Relaxed structures: TiTaO4

Biaxial strain was applied to TiTaO4 in the (100) plane. Positive strain is tensile. Indices refer to the conventional cell of the ordered crystal (Pmn21). On the tetragonal axes of the simpler crystal in which Ti and Ta aren't told apart, (100) is of the type {001}. The atoms and the rest of the lattice relaxed, so that the only stress is the imposed one.

TiTaO4 (Pmn21), -2% biaxial strain in the (100) plane, spin-polarized, relaxed in PBE (VASP):
{"group": "Pmn2_1", "cell": {"a": 3.067, "b": 9.386, "c": 4.675}, "sites": [["O", "2a", 0, 0.0286, 0.6939], ["O", "2a", 0, 0.2208, 0.2995], ["O", "2a", 0, 0.5256, 0.7035], ["O", "2a", 0, 0.7246, 0.2933], ["Ta", "2a", 0, 0.3647, 0.0083], ["Ti", "2a", 0, 0.8872, 0.0014]]}

TiTaO4 (Pmn21), -1% biaxial strain in the (100) plane, spin-polarized, relaxed in PBE (VASP):
{"group": "Pmn2_1", "cell": {"a": 3.039, "b": 9.482, "c": 4.723}, "sites": [["O", "2a", 0, 0.0279, 0.6928], ["O", "2a", 0, 0.2216, 0.299], ["O", "2a", 0, 0.525, 0.7053], ["O", "2a", 0, 0.7254, 0.2941], ["Ta", "2a", 0, 0.365, 0.0095], ["Ti", "2a", 0, 0.8867, 0.9993]]}

TiTaO4 (Pmn21), +1% biaxial strain in the (100) plane, spin-polarized, relaxed in PBE (VASP):
{"group": "Pmn2_1", "cell": {"a": 2.987, "b": 9.674, "c": 4.818}, "sites": [["O", "2a", 0, 0.0266, 0.6909], ["O", "2a", 0, 0.2229, 0.2976], ["O", "2a", 0, 0.5242, 0.7078], ["O", "2a", 0, 0.726, 0.2955], ["Ta", "2a", 0, 0.3652, 0.0124], ["Ti", "2a", 0, 0.8862, 0.9958]]}

TiTaO4 (Pmn21), +2% biaxial strain in the (100) plane, spin-polarized, relaxed in PBE (VASP):
{"group": "Pmn2_1", "cell": {"a": 2.969, "b": 9.77, "c": 4.866}, "sites": [["O", "2a", 0, 0.0262, 0.6903], ["O", "2a", 0, 0.2234, 0.2969], ["O", "2a", 0, 0.5242, 0.7085], ["O", "2a", 0, 0.7255, 0.2972], ["Ta", "2a", 0, 0.3652, 0.014], ["Ti", "2a", 0, 0.8864, 0.993]]}

TiTaO4 (Pmn21), +2% biaxial strain in the (100) plane, other dimensions held, spin-polarized, relaxed in PBE (VASP):
{"group": "Pmn2_1", "cell": {"a": 3.012, "b": 9.77, "c": 4.866}, "sites": [["O", "2a", 0, 0.0271, 0.6921], ["O", "2a", 0, 0.2241, 0.2964], ["O", "2a", 0, 0.5254, 0.7039], ["O", "2a", 0, 0.7225, 0.3014], ["Ta", "2a", 0, 0.3648, 0.0154], ["Ti", "2a", 0, 0.8882, 0.9908]]}
